Relaxed structures: LaSc5Zn4

Films of LaSc5Zn4 with (110) faces were cut to different thicknesses. Each has the bulk's composition, and bare surfaces. Indices refer to the conventional cell of the ordered crystal (P4/mmm). The in-plane lattice was held at the bulk's, and all atoms relaxed.

LaSc5Zn4 (P4/mmm), relaxed in PBEsol:
{"group": "P4/mmm", "cell": {"a": 3.323, "c": 18.214}, "sites": [["La", "1a", 0, 0, 0], ["Sc", "1d", 0.5, 0.5, 0.5], ["Sc", "2h", 0.5, 0.5, 0.1415], ["Sc", "2h", 0.5, 0.5, 0.3199], ["Zn", "2g", 0, 0, 0.2296], ["Zn", "2g", 0, 0, 0.4095]]}

The (110) surface of LaSc5Zn4 (P4/mmm), 4.7 Å film, relaxed in r2SCAN:
20
Lattice="18.6279 0 0 0 4.7366 0 0 0 15.3496" pbc="T T F"
La 0 2.368 6.445
Zn 4.188 2.368 6.547
Zn 14.44 2.368 6.547
Sc 2.524 0 6.638
Sc 5.87 0 6.586
Sc 9.314 0 6.58
Sc 12.758 0 6.586
Sc 16.103 0 6.638
Zn 7.585 2.368 6.616
Zn 11.043 2.368 6.616
Zn 7.585 0 8.733
Zn 11.043 0 8.733
Sc 2.524 2.368 8.711
Sc 16.103 2.368 8.711
Zn 4.188 0 8.803
Zn 14.44 0 8.803
Sc 5.87 2.368 8.764
Sc 9.314 2.368 8.77
Sc 12.758 2.368 8.764
La 0 0 8.905

The (110) surface of LaSc5Zn4 (P4/mmm), 4.7 Å film, relaxed in PBEsol:
20
Lattice="18.2141 0 0 0 4.6989 0 0 0 15.3496" pbc="T T F"
La 0 2.349 6.422
Sc 5.706 0 6.598
Sc 9.107 0 6.588
Sc 12.508 0 6.598
Zn 4.046 2.349 6.551
Zn 7.405 2.349 6.624
Zn 10.809 2.349 6.624
Zn 14.168 2.349 6.551
Sc 2.406 0 6.652
Sc 15.808 0 6.652
Zn 7.405 0 8.726
Zn 10.809 0 8.726
Sc 2.406 2.349 8.698
Sc 15.808 2.349 8.698
Zn 4.046 0 8.799
Zn 14.168 0 8.799
Sc 5.706 2.349 8.751
Sc 9.107 2.349 8.762
Sc 12.508 2.349 8.751
La 0 0 8.928

The (110) surface of LaSc5Zn4 (P4/mmm), 7.0 Å film, relaxed in r2SCAN:
30
Lattice="18.6279 0 0 0 4.7366 0 0 0 17.6992" pbc="T T F"
La 0 2.368 6.285
Sc 5.987 0 6.469
Sc 9.314 0 6.542
Sc 12.641 0 6.469
Sc 2.711 0 6.635
Sc 15.917 0 6.635
Zn 4.306 2.368 6.553
Zn 7.64 2.368 6.568
Zn 10.988 2.368 6.568
Zn 14.322 2.368 6.553
La 0 0 8.85
Zn 4.361 0 8.85
Zn 7.607 0 8.85
Zn 11.021 0 8.85
Zn 14.267 0 8.85
Sc 2.545 2.368 8.85
Sc 5.958 2.368 8.85
Sc 9.314 2.368 8.85
Sc 12.67 2.368 8.85
Sc 16.083 2.368 8.85
Sc 2.711 0 11.065
Sc 15.917 0 11.065
Zn 4.306 2.368 11.146
Zn 7.64 2.368 11.131
Zn 10.988 2.368 11.131
Zn 14.322 2.368 11.146
Sc 5.987 0 11.231
Sc 9.314 0 11.157
Sc 12.641 0 11.231
La 0 2.368 11.414

The (110) surface of LaSc5Zn4 (P4/mmm), 7.0 Å film, relaxed in PBEsol:
30
Lattice="18.2141 0 0 0 4.6989 0 0 0 17.6992" pbc="T T F"
La 0 2.349 6.371
Sc 5.822 0 6.497
Sc 12.392 0 6.497
Sc 9.107 0 6.555
Zn 4.154 2.349 6.582
Zn 7.465 2.349 6.588
Zn 10.75 2.349 6.588
Zn 14.06 2.349 6.582
Sc 2.575 0 6.656
Sc 15.639 0 6.656
La 0 0 8.85
Zn 4.21 0 8.85
Zn 7.43 0 8.85
Zn 10.784 0 8.85
Zn 14.004 0 8.85
Sc 2.4 2.349 8.85
Sc 5.791 2.349 8.85
Sc 9.107 2.349 8.85
Sc 12.423 2.349 8.85
Sc 15.814 2.349 8.85
Sc 2.575 0 11.044
Sc 15.639 0 11.044
Sc 9.107 0 11.144
Zn 4.154 2.349 11.117
Zn 7.465 2.349 11.111
Zn 10.75 2.349 11.111
Zn 14.06 2.349 11.117
Sc 5.822 0 11.203
Sc 12.392 0 11.203
La 0 2.349 11.328

The (110) surface of LaSc5Zn4 (P4/mmm), 9.4 Å film, relaxed in r2SCAN:
40
Lattice="18.6279 0 0 0 4.7366 0 0 0 20.0487" pbc="T T F"
La 0 2.368 6.429
Sc 5.971 0 6.495
Sc 9.314 0 6.526
Sc 12.657 0 6.495
Sc 2.703 0 6.564
Sc 15.925 0 6.564
Zn 4.293 2.368 6.558
Zn 7.662 2.368 6.58
Zn 10.966 2.368 6.58
Zn 14.335 2.368 6.558
La 0 0 8.611
Zn 7.624 0 8.822
Zn 11.004 0 8.822
Sc 2.64 2.368 8.844
Sc 15.988 2.368 8.844
Zn 4.313 0 8.859
Zn 14.315 0 8.859
Sc 5.992 2.368 8.855
Sc 9.314 2.368 8.897
Sc 12.636 2.368 8.855
Sc 2.64 0 11.205
Sc 5.992 0 11.194
Sc 9.314 0 11.152
Sc 12.636 0 11.194
Sc 15.988 0 11.205
Zn 4.313 2.368 11.19
Zn 7.624 2.368 11.227
Zn 11.004 2.368 11.227
Zn 14.315 2.368 11.19
La 0 2.368 11.438
Zn 4.293 0 13.491
Zn 7.662 0 13.468
Zn 10.966 0 13.468
Zn 14.335 0 13.491
Sc 2.703 2.368 13.485
Sc 9.314 2.368 13.523
Sc 15.925 2.368 13.485
La 0 0 13.619
Sc 5.971 2.368 13.554
Sc 12.657 2.368 13.554

The (110) surface of LaSc5Zn4 (P4/mmm), 9.4 Å film, relaxed in PBEsol:
40
Lattice="18.2141 0 0 0 4.6989 0 0 0 20.0487" pbc="T T F"
Sc 5.822 0 6.517
Sc 9.107 0 6.533
Sc 12.392 0 6.517
La 0 2.349 6.501
Sc 2.6 0 6.595
Sc 15.614 0 6.595
Zn 4.156 2.349 6.597
Zn 7.491 2.349 6.606
Zn 10.723 2.349 6.606
Zn 14.058 2.349 6.597
La 0 0 8.657
Zn 7.448 0 8.83
Zn 10.766 0 8.83
Zn 4.195 0 8.864
Zn 14.02 0 8.864
Sc 2.514 2.349 8.869
Sc 5.834 2.349 8.863
Sc 9.107 2.349 8.906
Sc 12.381 2.349 8.863
Sc 15.7 2.349 8.869
Sc 9.107 0 11.142
Sc 2.514 0 11.18
Sc 5.834 0 11.185
Sc 12.381 0 11.185
Sc 15.7 0 11.18
Zn 4.195 2.349 11.184
Zn 7.448 2.349 11.219
Zn 10.766 2.349 11.219
Zn 14.02 2.349 11.184
La 0 2.349 11.392
Zn 7.491 0 13.443
Zn 10.723 0 13.443
La 0 0 13.548
Zn 4.156 0 13.451
Zn 14.058 0 13.451
Sc 2.6 2.349 13.454
Sc 5.822 2.349 13.532
Sc 9.107 2.349 13.515
Sc 12.392 2.349 13.532
Sc 15.614 2.349 13.454
